Relaxed structures: Cs2GeP2

Biaxial strain was applied to Cs2GeP2 in the (100) plane. Positive strain is tensile. Indices refer to the conventional cell of the ordered crystal (Ibam). The atoms and the rest of the lattice relaxed, so that the only stress is the imposed one.

Cs2GeP2 (Ibam), relaxed in LDA (GPAW):
{"group": "Ibam", "cell": {"a": 7.239, "b": 13.958, "c": 6.289}, "sites": [["Cs", "8j", 0.1644, 0.3528, 0.5], ["Ge", "4a", 0, 0, 0.25], ["P", "8j", 0.1624, 0.0924, 0.5]]}

Cs2GeP2 (Ibam), relaxed in r2SCAN+SOC (our DFT code):
{"group": "Ibam", "cell": {"a": 7.537, "b": 14.366, "c": 6.402}, "sites": [["Cs", "8j", 0.1667, 0.3529, 0.5], ["Ge", "4a", 0, 0, 0.25], ["P", "8j", 0.1559, 0.0894, 0.5]]}

Cs2GeP2 (Ibam), relaxed in HSEsol+SOC (our DFT code):
{"group": "Ibam", "cell": {"a": 7.404, "b": 14.146, "c": 6.334}, "sites": [["Cs", "8j", 0.168, 0.3534, 0.5], ["Ge", "4a", 0, 0, 0.25], ["P", "8j", 0.158, 0.0901, 0.5]]}

Cs2GeP2 (Ibam), relaxed in PBEsol+D3 (SIESTA):
{"group": "Ibam", "cell": {"a": 7.308, "b": 13.892, "c": 6.346}, "sites": [["Cs", "8j", 0.1609, 0.3538, 0.5], ["Ge", "4a", 0, 0, 0.25], ["P", "8j", 0.1611, 0.0948, 0.5]]}

Cs2GeP2 (Ibam), -1.2% biaxial strain in the (100) plane, relaxed in HSE06 (our DFT code):
{"group": "Ibam", "cell": {"a": 7.658, "b": 14.174, "c": 6.325}, "sites": [["Cs", "8j", 0.1694, 0.3541, 0.5], ["Ge", "4a", 0, 0, 0.25], ["P", "8j", 0.1543, 0.0905, 0.5]]}

Cs2GeP2 (Ibam), -1.2% biaxial strain in the (100) plane, relaxed in PBEsol (our DFT code):
{"group": "Ibam", "cell": {"a": 7.459, "b": 13.979, "c": 6.275}, "sites": [["Cs", "8j", 0.1667, 0.3541, 0.5], ["Ge", "4a", 0, 0, 0.25], ["P", "8j", 0.1587, 0.0928, 0.5]]}

Cs2GeP2 (Ibam), -1.2% biaxial strain in the (100) plane, relaxed in r2SCAN (our DFT code):
{"group": "Ibam", "cell": {"a": 7.607, "b": 14.197, "c": 6.325}, "sites": [["Cs", "8j", 0.1654, 0.3533, 0.5], ["Ge", "4a", 0, 0, 0.25], ["P", "8j", 0.1553, 0.0907, 0.5]]}

Cs2GeP2 (Ibam), -1.2% biaxial strain in the (100) plane, relaxed in LDA (GPAW):
{"group": "Ibam", "cell": {"a": 7.305, "b": 13.786, "c": 6.214}, "sites": [["Cs", "8j", 0.1623, 0.3534, 0.5], ["Ge", "4a", 0, 0, 0.25], ["P", "8j", 0.1619, 0.0938, 0.5]]}

Cs2GeP2 (Ibam), -1.2% biaxial strain in the (100) plane, relaxed in r2SCAN+SOC (our DFT code):
{"group": "Ibam", "cell": {"a": 7.606, "b": 14.194, "c": 6.325}, "sites": [["Cs", "8j", 0.1654, 0.3532, 0.5], ["Ge", "4a", 0, 0, 0.25], ["P", "8j", 0.1553, 0.0907, 0.5]]}

Cs2GeP2 (Ibam), -1.2% biaxial strain in the (100) plane, relaxed in HSEsol+SOC (our DFT code):
{"group": "Ibam", "cell": {"a": 7.47, "b": 13.978, "c": 6.258}, "sites": [["Cs", "8j", 0.1666, 0.3537, 0.5], ["Ge", "4a", 0, 0, 0.25], ["P", "8j", 0.1577, 0.0913, 0.5]]}

Cs2GeP2 (Ibam), -1.2% biaxial strain in the (100) plane, relaxed in PBEsol+D3 (SIESTA):
{"group": "Ibam", "cell": {"a": 7.371, "b": 13.721, "c": 6.27}, "sites": [["Cs", "8j", 0.1589, 0.3544, 0.5], ["Ge", "4a", 0, 0, 0.25], ["P", "8j", 0.1609, 0.096, 0.5]]}

Cs2GeP2 (Ibam), -2.4% biaxial strain in the (100) plane, relaxed in HSE06 (our DFT code):
{"group": "Ibam", "cell": {"a": 7.741, "b": 14.002, "c": 6.248}, "sites": [["Cs", "8j", 0.1681, 0.3546, 0.5], ["Ge", "4a", 0, 0, 0.25], ["P", "8j", 0.1536, 0.0918, 0.5]]}

Cs2GeP2 (Ibam), -2.4% biaxial strain in the (100) plane, relaxed in PBEsol (our DFT code):
{"group": "Ibam", "cell": {"a": 7.533, "b": 13.809, "c": 6.198}, "sites": [["Cs", "8j", 0.1649, 0.3548, 0.5], ["Ge", "4a", 0, 0, 0.25], ["P", "8j", 0.1581, 0.0942, 0.5]]}

Cs2GeP2 (Ibam), -2.4% biaxial strain in the (100) plane, relaxed in r2SCAN (our DFT code):
{"group": "Ibam", "cell": {"a": 7.685, "b": 14.025, "c": 6.248}, "sites": [["Cs", "8j", 0.1637, 0.3538, 0.5], ["Ge", "4a", 0, 0, 0.25], ["P", "8j", 0.1546, 0.092, 0.5]]}

Cs2GeP2 (Ibam), -2.4% biaxial strain in the (100) plane, relaxed in LDA (GPAW):
{"group": "Ibam", "cell": {"a": 7.378, "b": 13.618, "c": 6.139}, "sites": [["Cs", "8j", 0.16, 0.3544, 0.5], ["Ge", "4a", 0, 0, 0.25], ["P", "8j", 0.1613, 0.0952, 0.5]]}

Cs2GeP2 (Ibam), -2.4% biaxial strain in the (100) plane, relaxed in r2SCAN+SOC (our DFT code):
{"group": "Ibam", "cell": {"a": 7.684, "b": 14.022, "c": 6.248}, "sites": [["Cs", "8j", 0.1637, 0.3538, 0.5], ["Ge", "4a", 0, 0, 0.25], ["P", "8j", 0.1547, 0.092, 0.5]]}

Cs2GeP2 (Ibam), -2.4% biaxial strain in the (100) plane, relaxed in HSEsol+SOC (our DFT code):
{"group": "Ibam", "cell": {"a": 7.545, "b": 13.809, "c": 6.182}, "sites": [["Cs", "8j", 0.1648, 0.3543, 0.5], ["Ge", "4a", 0, 0, 0.25], ["P", "8j", 0.1571, 0.0927, 0.5]]}

Cs2GeP2 (Ibam), -2.4% biaxial strain in the (100) plane, relaxed in PBEsol+D3 (SIESTA):
{"group": "Ibam", "cell": {"a": 7.442, "b": 13.555, "c": 6.194}, "sites": [["Cs", "8j", 0.1567, 0.3554, 0.5], ["Ge", "4a", 0, 0, 0.25], ["P", "8j", 0.1606, 0.0973, 0.5]]}

Cs2GeP2 (Ibam), -3.6% biaxial strain in the (100) plane, relaxed in HSE06 (our DFT code):
{"group": "Ibam", "cell": {"a": 7.838, "b": 13.829, "c": 6.171}, "sites": [["Cs", "8j", 0.1666, 0.3553, 0.5], ["Ge", "4a", 0, 0, 0.25], ["P", "8j", 0.1529, 0.0931, 0.5]]}

Cs2GeP2 (Ibam), -3.6% biaxial strain in the (100) plane, relaxed in PBEsol (our DFT code):
{"group": "Ibam", "cell": {"a": 7.618, "b": 13.639, "c": 6.122}, "sites": [["Cs", "8j", 0.1628, 0.3558, 0.5], ["Ge", "4a", 0, 0, 0.25], ["P", "8j", 0.1575, 0.0955, 0.5]]}

Cs2GeP2 (Ibam), -3.6% biaxial strain in the (100) plane, relaxed in r2SCAN (our DFT code):
{"group": "Ibam", "cell": {"a": 7.774, "b": 13.853, "c": 6.171}, "sites": [["Cs", "8j", 0.1619, 0.3547, 0.5], ["Ge", "4a", 0, 0, 0.25], ["P", "8j", 0.1538, 0.0933, 0.5]]}

Cs2GeP2 (Ibam), -3.6% biaxial strain in the (100) plane, relaxed in LDA (GPAW):
{"group": "Ibam", "cell": {"a": 7.461, "b": 13.451, "c": 6.063}, "sites": [["Cs", "8j", 0.1573, 0.3557, 0.5], ["Ge", "4a", 0, 0, 0.25], ["P", "8j", 0.1607, 0.0966, 0.5]]}

Cs2GeP2 (Ibam), -3.6% biaxial strain in the (100) plane, relaxed in r2SCAN+SOC (our DFT code):
{"group": "Ibam", "cell": {"a": 7.774, "b": 13.85, "c": 6.171}, "sites": [["Cs", "8j", 0.1618, 0.3547, 0.5], ["Ge", "4a", 0, 0, 0.25], ["P", "8j", 0.1539, 0.0933, 0.5]]}

Cs2GeP2 (Ibam), -3.6% biaxial strain in the (100) plane, relaxed in HSEsol+SOC (our DFT code):
{"group": "Ibam", "cell": {"a": 7.631, "b": 13.639, "c": 6.106}, "sites": [["Cs", "8j", 0.1627, 0.3553, 0.5], ["Ge", "4a", 0, 0, 0.25], ["P", "8j", 0.1563, 0.0941, 0.5]]}

Cs2GeP2 (Ibam), -3.6% biaxial strain in the (100) plane, relaxed in PBEsol+D3 (SIESTA):
{"group": "Ibam", "cell": {"a": 7.521, "b": 13.388, "c": 6.118}, "sites": [["Cs", "8j", 0.1541, 0.3567, 0.5], ["Ge", "4a", 0, 0, 0.25], ["P", "8j", 0.1603, 0.0986, 0.5]]}

Cs2GeP2 (Ibam), -3.6% biaxial strain in the (100) plane, other dimensions held, relaxed in HSE06 (our DFT code):
{"group": "Ibam", "cell": {"a": 7.586, "b": 13.829, "c": 6.171}, "sites": [["Cs", "8j", 0.1624, 0.3541, 0.5], ["Ge", "4a", 0, 0, 0.25], ["P", "8j", 0.1573, 0.093, 0.5]]}

Cs2GeP2 (Ibam), -3.6% biaxial strain in the (100) plane, other dimensions held, relaxed in PBEsol (our DFT code):
{"group": "Ibam", "cell": {"a": 7.393, "b": 13.639, "c": 6.122}, "sites": [["Cs", "8j", 0.1601, 0.3543, 0.5], ["Ge", "4a", 0, 0, 0.25], ["P", "8j", 0.1617, 0.0953, 0.5]]}

Cs2GeP2 (Ibam), -3.6% biaxial strain in the (100) plane, other dimensions held, relaxed in r2SCAN (our DFT code):
{"group": "Ibam", "cell": {"a": 7.539, "b": 13.853, "c": 6.171}, "sites": [["Cs", "8j", 0.159, 0.3533, 0.5], ["Ge", "4a", 0, 0, 0.25], ["P", "8j", 0.1581, 0.093, 0.5]]}

Cs2GeP2 (Ibam), -3.6% biaxial strain in the (100) plane, other dimensions held, relaxed in LDA (GPAW):
{"group": "Ibam", "cell": {"a": 7.238, "b": 13.451, "c": 6.063}, "sites": [["Cs", "8j", 0.1563, 0.3537, 0.5], ["Ge", "4a", 0, 0, 0.25], ["P", "8j", 0.1649, 0.0962, 0.5]]}

Cs2GeP2 (Ibam), -3.6% biaxial strain in the (100) plane, other dimensions held, relaxed in r2SCAN+SOC (our DFT code):
{"group": "Ibam", "cell": {"a": 7.538, "b": 13.85, "c": 6.171}, "sites": [["Cs", "8j", 0.1591, 0.3532, 0.5], ["Ge", "4a", 0, 0, 0.25], ["P", "8j", 0.1582, 0.093, 0.5]]}

Cs2GeP2 (Ibam), -3.6% biaxial strain in the (100) plane, other dimensions held, relaxed in HSEsol+SOC (our DFT code):
{"group": "Ibam", "cell": {"a": 7.405, "b": 13.639, "c": 6.106}, "sites": [["Cs", "8j", 0.16, 0.3538, 0.5], ["Ge", "4a", 0, 0, 0.25], ["P", "8j", 0.1605, 0.0939, 0.5]]}

Cs2GeP2 (Ibam), -3.6% biaxial strain in the (100) plane, other dimensions held, relaxed in PBEsol+D3 (SIESTA):
{"group": "Ibam", "cell": {"a": 7.304, "b": 13.388, "c": 6.118}, "sites": [["Cs", "8j", 0.1529, 0.3551, 0.5], ["Ge", "4a", 0, 0, 0.25], ["P", "8j", 0.1638, 0.0984, 0.5]]}
